Crystal record: ZrNbB4 (Pmmm)

ZrNbB4 was derived from ZrB2 (P6/mmm) by making a 1 + 1 superlattice of Zr and Nb (10-10) planes.

Structure relaxed by r2SCAN in our DFT code. Relaxed separately: PBEsol (our DFT code).

Computing times, on virtual CPUs of a shared AMD EPYC server
Method | k-points | One run
r2SCAN (our DFT code) | 12×11×7 | 42 s on 1 CPU
PBEsol (our DFT code) | 12×11×7 | 25 s on 1 CPU
SCAN (VASP) | 12×11×7 | not given
TM (VASP) | 12×11×7 | not given
HISS+SOC (our DFT code) | 11×10×7 | 3.9 min on 12 CPUs
RPA@r2SCAN (VASP) | n/a | not given
PBEsol+DMFT (w2dynamics) | 16×14×8 | not given
One run is the wall time to compute the 6-atom cell from scratch, at fixed geometry with those k-points, plus any analysis of its bands, orbitals and charges, which differs between methods. The RPA's time for a cell covers about twenty starts of its program, on the primitive cell and several k-meshes, which count as one run. DMFT's k-points and times are for primitive cells, which can have fewer atoms, and one run covers its bands and all the iterations of its loop.

The plasma energy is the unscreened one, from the bands' slopes on the Fermi surface, which was sampled on a fine grid of its own, and not on the k-mesh. It is not the plasmon's energy, which is shifted by transitions between bands. Among metals that have been measured, Drude fits to optical data mostly come within 10% of such values for simple and noble metals. They are up to about 40% lower for transition metals and their compounds, and lower still for strongly correlated ones. The mean over directions is a root mean square. The resistivity is only the part that phonons cause in a perfect, ordered crystal, by the Boltzmann equation with harmonic phonons and no thermal expansion. In tests, half of 74 compounds measured 1.1 to 2 times r2SCAN's value, or 1.2 to 2.1 times PBEsol's, in part from their defects. A quarter measured more, carbides often several times as much, and a few about a third less than was computed. The mean over directions is the inverse of the mean conductivity, and is near a polycrystal's value.

Orthorhombic, Pmmm (No. 47), with a = 3.130 Å, b = 3.438 Å, c = 5.425 Å
B 2t (1/2, 1/2, 0.164), 2r (0, 1/2, 0.330)
Nb 1a (0, 0, 0)
Zr 1d (1/2, 0, 1/2)

At 0 K, r2SCAN finds an imaginary vibration in a supercell of 192 atoms, which may only come from too few k-points, though PBEsol finds no imaginary vibration in a supercell of 192 atoms. The RPA's numerical error is about 5 meV per atom in a crystal with a clear gap and 15 in one without, or at times three times that, so it doesn't resolve smaller differences. In RPA@r2SCAN (VASP), at the r2SCAN geometry, this crystal's formation energy from the elements is −0.898 eV/atom.

Formation energy (eV/atom): r2SCAN gives −0.908, PBEsol gives −0.935
Volume per atom (Å³): r2SCAN gives 9.73, PBEsol gives 9.56
Resistivity from phonons at 300 K (mean over directions), in μΩ cm: PBEsol gives 8.15
Drude plasma energy (mean over directions), in eV: r2SCAN gives 6.45, PBEsol gives 6.46

It has no band gap in r2SCAN, and the states at the Fermi level are mainly Nb d and Zr d. It has none in HISS+SOC either. Dynamical mean-field theory (PBEsol+DMFT in w2dynamics; U = 3 eV and J = 0.48 eV on Nb d) describes the paramagnet at 600 K. Such results depend on U and J. The paramagnet is a Fermi liquid. It has a mass enhancement of 1.0 and no large unscreened d moment.